Relaxed structures: SrCaCd2O4

In SrCaCd2O4, every Sr atom was replaced by Ba or Pb. Each began in the structure of SrCaCd2O4, and the atoms and the lattice relaxed within its symmetry.

SrCaCd2O4 (P4/mmm), unstable to distortion according to a learned potential, relaxed in PBE (VASP):
{"group": "P4/mmm", "cell": {"a": 4.353, "c": 6.636}, "sites": [["Ca", "1d", 0.5, 0.5, 0.5], ["Cd", "2g", 0, 0, 0.2608], ["O", "4i", 0, 0.5, 0.2586], ["Sr", "1c", 0.5, 0.5, 0]]}

BaCaCd2O4 (P4/mmm), unstable to distortion according to a learned potential, relaxed in PBE (VASP):
{"group": "P4/mmm", "cell": {"a": 4.391, "c": 6.938}, "sites": [["Ba", "1c", 0.5, 0.5, 0], ["Ca", "1d", 0.5, 0.5, 0.5], ["Cd", "2g", 0, 0, 0.2771], ["O", "4i", 0, 0.5, 0.2712]]}

PbCaCd2O4 (P4/mmm), unstable to distortion according to a learned potential, relaxed in PBE (VASP):
{"group": "P4/mmm", "cell": {"a": 4.363, "c": 6.669}, "sites": [["Ca", "1d", 0.5, 0.5, 0.5], ["Cd", "2g", 0, 0, 0.2598], ["O", "4i", 0, 0.5, 0.2658], ["Pb", "1c", 0.5, 0.5, 0]]}

BaCaCd2O4 (P4/mmm), held on the lattice of SrCaCd2O4, relaxed in PBE (VASP):
{"group": "P4/mmm", "cell": {"a": 4.353, "c": 6.636}, "sites": [["Ba", "1c", 0.5, 0.5, 0], ["Ca", "1d", 0.5, 0.5, 0.5], ["Cd", "2g", 0, 0, 0.2718], ["O", "4i", 0, 0.5, 0.2709]]}
